Ta2W3NbC6 (Cm)

This crystal was derived from Ta2W3MoC6 (Cm; itself made from WC by substitution) by replacing Mo by Nb.

The geometry is from PBEsol (VASP, 520 eV cutoff) under symmetry constraints. Values from the machine-learned potential PET-OMat-S and r2SCAN (VASP) follow a separate relaxation.

Computing times, on virtual CPUs of a shared server
Method | k-points | One run
PBEsol (VASP) | 8×8×5 | 2.5 min on 6 CPUs
r2SCAN (VASP) | 8×8×5 | 2.7 min on 8 CPUs
PET-OMat-S | n/a | under 1 s on 1 CPU
One run is the wall time to compute the 12-atom cell from scratch, at fixed geometry with those k-points, plus any analysis of its bands, orbitals and charges, which differs between methods.

The density of states is a broadened average over interpolated bands, and can be 20% or more from the value at the Fermi level itself. The formation energy's elemental references include diamond-cubic C.

The crystal is monoclinic (Cm). Its primitive cell in extended XYZ format, in Å:
12
Lattice="2.9616 -2.8474 -0.0006 2.9616 2.8474 -0.0006 -1.4825 0 7.6856" pbc="T T T"
C 1.48 -1.385 0.826
C 2.96 -1.421 3.39
C 1.48 1.439 6.031
C 1.48 1.385 0.826
C 2.96 1.421 3.39
C 1.48 -1.439 6.031
Nb 4.44 0 2.53
Ta 2.941 0 5.148
Ta 0.021 0 5.142
W 0.005 0 0.004
W 1.48 0 2.533
W 2.955 0 0.007

At 0 K, PET-OMat-S finds no imaginary vibration in a supercell of 48 atoms.

Property | Method and value
Formation energy (eV/atom) | PBEsol gives −0.224, PET-OMat-S gives −0.215
Volume per atom (Å³) | PBEsol gives 10.80, PET-OMat-S gives 11.07, r2SCAN gives 10.98
Bulk modulus (GPa) | PET-OMat-S gives 323
Density of states within 0.4 eV of E_F (states/eV per atom) | PBEsol gives 0.50, r2SCAN gives 0.45

It has no band gap in PBEsol.